Relaxed structures: Sc6AlGaO

The Al and Ga atoms of Sc6AlGaO were arranged in different patterns on the sites that they share. All patterns used one cell of 18 atoms with 4 of these sites, and the atoms and the lattice relaxed.

Sc6AlGaO (I-4m2), relaxed in r2SCAN:
{"group": "I-4m2", "cell": {"a": 6.213, "c": 8.785}, "sites": [["Al", "2c", 0, 0.5, 0.25], ["Ga", "2d", 0, 0.5, 0.75], ["O", "2a", 0, 0, 0], ["Sc", "4e", 0, 0, 0.2482], ["Sc", "8g", 0.2483, 0.2483, 0]]}

Sc6AlGaO (started in I-4m2), relaxed in PBEsol:
{"group": "F-43m", "cell": {"a": 8.703}, "sites": [["Al", "4d", 0.25, 0.25, 0.75], ["Ga", "4c", 0.25, 0.25, 0.25], ["O", "4a", 0, 0, 0], ["Sc", "24f", 0, 0, 0.248]]}

Sc6AlGaO (P42/mmc), relaxed in PBEsol:
{"group": "P4_2/mmc", "cell": {"a": 6.155, "c": 8.7}, "sites": [["Al", "2f", 0.5, 0.5, 0.25], ["Ga", "2e", 0, 0, 0.25], ["O", "2c", 0, 0.5, 0], ["Sc", "4i", 0, 0.5, 0.2481], ["Sc", "8q", 0.2475, 0.2514, 0]]}

Sc6AlGaO (P4/nmm), relaxed in PBEsol:
{"group": "P4/nmm", "origin": 2, "cell": {"a": 6.152, "c": 8.708}, "sites": [["Al", "2b", 0.25, 0.75, 0.5], ["Ga", "2a", 0.25, 0.75, 0], ["O", "2c", 0.25, 0.25, 0.2483], ["Sc", "2c", 0.25, 0.25, 0.0014], ["Sc", "2c", 0.25, 0.25, 0.4972], ["Sc", "8j", 0.0019, 0.0019, 0.2481]]}
